Relaxed structures: MgSiO3

The amount of C in MgSiO3 was varied, by putting it in place of one Si atom in cells of 60, 40 and 20 atoms. In each cell the atoms and the lattice relaxed.

MgSiO3 (C2/c), relaxed in HISS:
{"group": "C2/c", "cell": {"a": 9.38, "b": 8.804, "c": 4.987, "beta": 102.85}, "sites": [["Mg", "4e", 0, 0.0962, 0.75], ["Mg", "4e", 0, 0.2694, 0.25], ["O", "8f", 0.1209, 0.2659, 0.6323], ["O", "8f", 0.1221, 0.0918, 0.1415], ["O", "8f", 0.1482, 0.4438, 0.0733], ["Si", "8f", 0.202, 0.4098, 0.7829]]}

C substituting for Si in MgSiO3 (C2/c), 12.5% C, relaxed in HSE06:
40
Lattice="-3.5609 -4.4082 -4.7888 -3.5745 4.4161 -4.7857 5.8055 4.4016 -4.892" pbc="T T T"
Mg -1.605 3.529 -13.244
O -0.958 3.572 -11.324
Si 0.636 3.591 -11.024
Mg -2.34 2.066 -10.788
O 1.246 2.31 -10.315
O -3.763 0.531 -9.964
O 0.938 4.875 -10.002
O -6.179 0.821 -8.897
O -1.535 2.033 -8.948
O -1.483 5.21 -8.926
Si 0.102 5.178 -8.603
Si -4.607 0.821 -8.547
Mg 1.925 2.343 -8.451
Mg -2.782 3.584 -8.402
Si -0.885 0.752 -8.252
O 0.693 0.794 -7.932
O 0.688 6.458 -7.883
O -4.021 2.097 -7.816
O 0.374 3.882 -7.585
O -4.338 -0.483 -7.54
O 3.044 4.764 -7.084
O -1.669 0.426 -6.793
O 2.664 2.266 -6.614
O -1.874 -1.82 -6.477
O -2.038 3.624 -6.523
Si -0.465 3.616 -6.169
Mg 1.343 0.853 -6.03
Mg -3.26 1.995 -5.991
Si 3.28 3.571 -5.956
C -1.391 -0.737 -5.888
O -0.042 -0.761 -5.578
O 4.843 3.572 -5.561
O 0.137 2.362 -5.42
O -2.118 -0.45 -4.677
O 2.423 3.905 -4.542
O -2.551 2.087 -4.164
Mg 0.933 2.453 -3.587
Si -1.898 0.782 -3.549
O -0.344 0.856 -3.093
Mg 0.281 0.862 -1.188

C substituting for Si in MgSiO3 (C2/c), 12.5% C, relaxed in PBEsol:
40
Lattice="-3.5919 -4.399 -4.8244 -3.5985 4.4072 -4.8269 5.74 4.4001 -4.8493" pbc="T T T"
Mg -1.721 3.552 -13.285
O -1.053 3.58 -11.359
Si 0.549 3.588 -11.058
Mg -2.357 2.006 -10.849
O 1.148 2.309 -10.323
O -3.804 0.548 -10.057
O 0.873 4.902 -10.059
O -6.228 0.814 -8.97
O -1.594 2.04 -8.982
O -1.561 5.207 -8.962
Si -4.647 0.822 -8.624
Si 0.032 5.186 -8.641
Mg 1.866 2.393 -8.464
Mg -2.842 3.578 -8.45
Si -0.964 0.763 -8.241
O 0.627 0.801 -7.934
O -4.071 2.092 -7.861
O 0.61 6.464 -7.896
O -4.352 -0.511 -7.635
O 0.337 3.862 -7.644
O 2.922 4.829 -6.992
O -1.759 0.453 -6.775
O 2.599 2.279 -6.612
O -2.085 3.619 -6.565
O -1.94 -1.829 -6.48
Si -0.505 3.603 -6.211
Mg 1.287 0.85 -6.033
Mg -3.291 1.951 -6.032
C -1.446 -0.772 -5.87
Si 3.203 3.576 -5.91
O -0.102 -0.775 -5.576
O 4.778 3.58 -5.531
O 0.085 2.351 -5.433
O -2.193 -0.49 -4.626
O 2.348 3.876 -4.476
O -2.581 2.093 -4.193
Mg 0.874 2.482 -3.584
Si -1.945 0.79 -3.538
O -0.379 0.854 -3.094
Mg 0.276 0.849 -1.191

C substituting for Si in MgSiO3 (C2/c), 12.5% C, relaxed in r2SCAN:
40
Lattice="-3.5856 -4.3888 -4.8116 -3.5914 4.3975 -4.8152 5.7363 4.3914 -4.8423" pbc="T T T"
Mg -1.712 3.543 -13.256
O -1.037 3.574 -11.337
Si 0.557 3.585 -11.034
Mg -2.346 2.011 -10.825
O 1.154 2.311 -10.304
O -3.799 0.545 -10.029
O 0.871 4.889 -10.034
O -1.584 2.033 -8.962
O -6.21 0.812 -8.949
O -1.547 5.197 -8.944
Si -4.637 0.82 -8.602
Si 0.038 5.174 -8.621
Mg 1.866 2.377 -8.447
Mg -2.832 3.57 -8.428
Si -0.96 0.761 -8.224
O 0.623 0.799 -7.916
O 0.615 6.446 -7.881
O -4.061 2.085 -7.846
O -4.348 -0.503 -7.613
O 0.335 3.86 -7.624
O 2.93 4.816 -6.979
O -1.753 0.457 -6.767
O 2.599 2.281 -6.598
O -1.935 -1.825 -6.467
O -2.073 3.612 -6.549
Si -0.5 3.6 -6.197
Mg 1.292 0.852 -6.022
Mg -3.284 1.956 -6.018
C -1.441 -0.772 -5.855
Si 3.201 3.571 -5.899
O -0.1 -0.773 -5.561
O 4.768 3.572 -5.52
O 0.089 2.353 -5.426
O -2.188 -0.488 -4.613
O 2.352 3.872 -4.471
O -2.577 2.081 -4.181
Mg 0.873 2.468 -3.58
Si -1.943 0.786 -3.528
O -0.384 0.85 -3.088
Mg 0.273 0.845 -1.188

C substituting for Si in MgSiO3 (C2/c), 12.5% C, relaxed in HISS:
40
Lattice="-3.5525 -4.3828 -4.7787 -3.5693 4.391 -4.7735 5.7635 4.3731 -4.8577" pbc="T T T"
Mg -1.629 3.517 -13.195
O -0.973 3.551 -11.28
Si 0.611 3.567 -10.982
Mg -2.344 2.046 -10.752
O 1.212 2.295 -10.27
O 0.913 4.848 -9.967
O -3.762 0.525 -9.94
O -6.162 0.816 -8.875
O -1.548 2.015 -8.908
O -1.492 5.177 -8.894
Si 0.083 5.149 -8.572
Si -4.599 0.817 -8.529
Mg 1.899 2.335 -8.414
Mg -2.788 3.565 -8.375
Si -0.902 0.743 -8.214
O 0.667 0.786 -7.896
O 0.662 6.421 -7.851
O -4.02 2.082 -7.794
O 0.357 3.859 -7.561
O -4.328 -0.482 -7.528
O 3.003 4.74 -7.037
O -1.677 0.412 -6.759
O 2.637 2.252 -6.579
O -2.038 3.603 -6.502
O -1.888 -1.816 -6.45
Si -0.475 3.591 -6.15
Mg 1.324 0.839 -6.003
Mg -3.269 1.985 -5.97
C -1.405 -0.732 -5.863
Si 3.244 3.549 -5.918
O -0.063 -0.762 -5.555
O 4.798 3.553 -5.527
O 0.122 2.344 -5.402
O -2.123 -0.45 -4.655
O 2.395 3.878 -4.508
O -2.549 2.077 -4.151
Mg 0.914 2.44 -3.571
Si -1.904 0.78 -3.534
O -0.358 0.849 -3.081
Mg 0.287 0.863 -1.185

C substituting for Si in MgSiO3 (C2/c), 25% C, relaxed in HSE06:
20
Lattice="-1.1537 0.0602 4.9892 4.666 -4.3963 -0.1425 4.587 4.3123 -0.0513" pbc="T T T"
O 5.747 -0.603 0.491
O 5.534 2.028 0.631
O 0.919 0.774 0.659
Mg 4.436 -1.949 1.046
Si 2.495 0.76 1.025
Mg 4.233 3.501 1.216
Si 6.154 0.698 1.274
O 7.749 0.806 1.632
O 3.083 1.996 1.828
O 2.736 -0.495 2.093
O 5.462 0.371 2.868
O 5.187 -1.837 3.045
O 0.326 -0.757 3.204
C 5.847 -0.824 3.354
Si 1.916 -0.761 3.516
Mg 3.781 -3.462 3.596
Mg 3.755 1.888 3.729
O 6.968 -0.853 3.974
O 2.517 -2.048 4.203
O 2.149 0.529 4.57

C substituting for Si in MgSiO3 (C2/c), 25% C, relaxed in PBEsol:
20
Lattice="-1.1207 0.0475 4.9754 4.641 -4.3838 -0.1059 4.5848 4.3236 -0.0326" pbc="T T T"
O 5.736 -0.595 0.519
O 0.917 0.778 0.669
O 5.533 2.053 0.657
Si 2.502 0.77 1.023
Mg 4.393 -1.917 1.095
Mg 4.229 3.515 1.223
Si 6.139 0.714 1.317
O 7.74 0.82 1.682
O 3.085 2.003 1.848
O 2.772 -0.519 2.068
O 5.43 0.397 2.919
O 5.176 -1.835 3.089
O 0.341 -0.763 3.195
C 5.829 -0.813 3.418
Si 1.94 -0.769 3.504
Mg 3.791 -3.472 3.625
Mg 3.807 1.849 3.733
O 6.969 -0.833 4.023
O 2.529 -2.055 4.22
O 2.194 0.545 4.541

C substituting for Si in MgSiO3 (C2/c), 25% C, relaxed in r2SCAN:
20
Lattice="-1.1242 0.0479 4.97 4.6387 -4.3719 -0.1101 4.5821 4.3115 -0.0358" pbc="T T T"
O 5.721 -0.594 0.529
O 0.922 0.775 0.666
O 5.529 2.041 0.653
Si 2.501 0.768 1.02
Mg 4.39 -1.923 1.085
Mg 4.23 3.504 1.221
Si 6.133 0.709 1.31
O 7.727 0.813 1.674
O 3.083 1.997 1.836
O 2.762 -0.51 2.068
O 5.429 0.396 2.909
O 5.172 -1.83 3.08
O 0.347 -0.76 3.19
C 5.828 -0.812 3.401
Si 1.939 -0.763 3.499
Mg 3.788 -3.458 3.617
Mg 3.796 1.858 3.725
O 6.96 -0.833 4.012
O 2.526 -2.045 4.208
O 2.183 0.541 4.538

C substituting for Si in MgSiO3 (C2/c), 25% C, relaxed in HISS:
20
Lattice="-1.1365 0.0564 4.9623 4.6392 -4.3697 -0.1288 4.5675 4.2933 -0.0429" pbc="T T T"
O 5.715 -0.594 0.507
O 5.51 2.021 0.642
O 0.922 0.771 0.66
Si 2.49 0.759 1.02
Mg 4.404 -1.935 1.057
Mg 4.216 3.49 1.214
Si 6.125 0.699 1.285
O 7.709 0.804 1.644
O 3.071 1.986 1.824
O 2.734 -0.494 2.079
O 5.436 0.369 2.871
O 5.164 -1.825 3.05
O 0.339 -0.753 3.187
C 5.82 -0.817 3.357
Si 1.921 -0.758 3.497
Mg 3.776 -3.444 3.59
Mg 3.751 1.878 3.716
O 6.935 -0.844 3.975
O 2.511 -2.038 4.187
O 2.154 0.527 4.544
